TaPdS2 (P-6m2)

TaPdS2 was modelled from VPdS2 (P-6m2) by replacing V by Ta.

Structure relaxed by PBEsol in our DFT code. Relaxed separately: the hybrid HSE06 (our DFT code).

Computing times, on virtual CPUs of a shared AMD EPYC server
Method | k-points | One run
PBEsol (our DFT code) | 15×15×5 | 24 s on 1 CPU
r2SCAN (our DFT code) | 15×15×5 | 34 s on 1 CPU
OFR2 (VASP) | 15×15×5 | not given
HSE06 (our DFT code) | 12×12×4 | 42 s on 4 CPUs
One run is the wall time to compute the 4-atom cell from scratch, at fixed geometry with those k-points, plus any analysis of its bands, orbitals and charges, which differs between methods.

The formation energy's elemental references include the S8 molecule. The plasma energy is the unscreened one, from the bands' slopes on the Fermi surface, which was sampled on a fine grid of its own, and not on the k-mesh. It is not the plasmon's energy, which is shifted by transitions between bands. Among metals that have been measured, Drude fits to optical data mostly come within 10% of such values for simple and noble metals. They are up to about 40% lower for transition metals and their compounds, and lower still for strongly correlated ones. The mean over directions is a root mean square. Spin-orbit coupling can matter with Ta: in tests on metals with 5d elements, it lowered the plasma energy by 5% typically and 17% at most. The resistivity is only the part that phonons cause in a perfect, ordered crystal, by the Boltzmann equation with harmonic phonons and no thermal expansion. In tests, half of 74 compounds measured 1.1 to 2 times r2SCAN's value, or 1.2 to 2.1 times PBEsol's, in part from their defects. A quarter measured more, carbides often several times as much, and a few about a third less than was computed. Spin-orbit coupling is left out, and can matter with Ta: in tests with Ta, W, Re, Ir and Pt, leaving it out put the resistivity 4 to 36% low. With a mean free path under about 3 nm a real metal's resistivity begins to saturate. That is left out, and may be why PBEsol puts titanium's and vanadium's about 25% high. The mean over directions is the inverse of the mean conductivity, and is near a polycrystal's value. HSE06 tends to make a metal's bands too wide and its moments too large, so a GGA is often nearer to measurement.

Method | Formation energy (eV/atom) | Volume per atom (Å³) | Resistivity from phonons at 300 K (mean over directions), in μΩ cm | Drude plasma energy (mean over directions), in eV
PBEsol | −0.836 | 17.16 | 69.9 | 3.39
HSE06 | −0.924 | 17.70 | n/a | n/a

It has no band gap in PBEsol, and the states at the Fermi level are mainly Ta d, Pd d and S p. It has none in HSE06 either.

At 0 K, PBEsol finds no imaginary vibration in a supercell of 200 atoms, though r2SCAN in our DFT code finds an imaginary vibration in a supercell of 200 atoms, which may only come from too few k-points.

Hexagonal, P-6m2 (No. 187), with a = 3.203 Å, c = 7.724 Å
S 2i (2/3, 1/3, 0.294)
Ta 1b (0, 0, 1/2)
Pd 1e (2/3, 1/3, 0)